Computed properties of NbAu (Pmma)

NbAu was derived from NbPt (Pmma) by replacing Pt by Au.

Method
We optimised the atoms and lattice with plane-wave r2SCAN in our DFT code, keeping the symmetry. For comparison we relaxed it with the hybrid HSE06 (our DFT code).

Computing times, on virtual CPUs of a shared AMD EPYC server
Method | k-points | One run
r2SCAN (our DFT code) | 8×14×8 | 54 s on 1 CPU
OFR2 (VASP) | 8×14×8 | not given
r2SCAN+rVV10 (our DFT code) | 8×14×8 | 31 s on 1 CPU
HSE06 (our DFT code) | 7×11×7 | 44 s on 4 CPUs
PBEsol+DMFT (w2dynamics) | 14×10×8 | not given
One run is the wall time to compute the 4-atom cell from scratch, at fixed geometry with those k-points, plus any analysis of its bands, orbitals and charges, which differs between methods. DMFT's k-points and times are for primitive cells, which can have fewer atoms, and one run covers its bands and all the iterations of its loop.

The plasma energy is the unscreened one, from the bands' slopes on the Fermi surface, which was sampled on a fine grid of its own, and not on the k-mesh. It is not the plasmon's energy, which is shifted by transitions between bands. Among metals that have been measured, Drude fits to optical data mostly come within 10% of such values for simple and noble metals. They are up to about 40% lower for transition metals and their compounds, and lower still for strongly correlated ones. The mean over directions is a root mean square. Spin-orbit coupling can matter with Au: in tests on metals with 5d elements, it lowered the plasma energy by 5% typically and 17% at most. The resistivity is only the part that phonons cause in a perfect, ordered crystal, by the Boltzmann equation with harmonic phonons and no thermal expansion. In tests, half of 74 compounds measured 1.1 to 2 times r2SCAN's value, or 1.2 to 2.1 times PBEsol's, in part from their defects. A quarter measured more, carbides often several times as much, and a few about a third less than was computed. Spin-orbit coupling is left out, and can matter with Au: in tests with Ta, W, Re, Ir and Pt, leaving it out put the resistivity 4 to 36% low. The mean over directions is the inverse of the mean conductivity, and is near a polycrystal's value. HSE06 tends to make a metal's bands too wide and its moments too large, so a GGA is often nearer to measurement.

Structure
data_NbAu
_symmetry_space_group_name_H-M 'Pmma'
_symmetry_Int_Tables_number 51
_cell_length_a 4.692
_cell_length_b 2.858
_cell_length_c 5.163
_cell_angle_alpha 90
_cell_angle_beta 90
_cell_angle_gamma 90
loop_
_atom_site_label
_atom_site_fract_x
_atom_site_fract_y
_atom_site_fract_z
Nb1 0.75 0 0.1641
Au1 0.25 0.5 0.3386

Properties
Formation energy (eV/atom): r2SCAN gives −0.139, HSE06 gives −0.091
Volume per atom (Å³): r2SCAN gives 17.31, HSE06 gives 17.17
Resistivity from phonons at 300 K (mean over directions), in μΩ cm: r2SCAN gives 18.9
Drude plasma energy (mean over directions), in eV: r2SCAN gives 5.29

It has no band gap in r2SCAN, and the states at the Fermi level are mainly Nb d. It has none in HSE06 either. Dynamical mean-field theory (PBEsol+DMFT in w2dynamics; U = 3 eV and J = 0.48 eV on Nb d) describes the paramagnet at 600 K. Such results depend on U and J. The paramagnet is a Fermi liquid. It has a mass enhancement of 1.1 and no large unscreened d moment.

Stability
At 0 K, r2SCAN finds no imaginary vibration in a supercell of 120 atoms, though HSE06 finds it unstable against strain.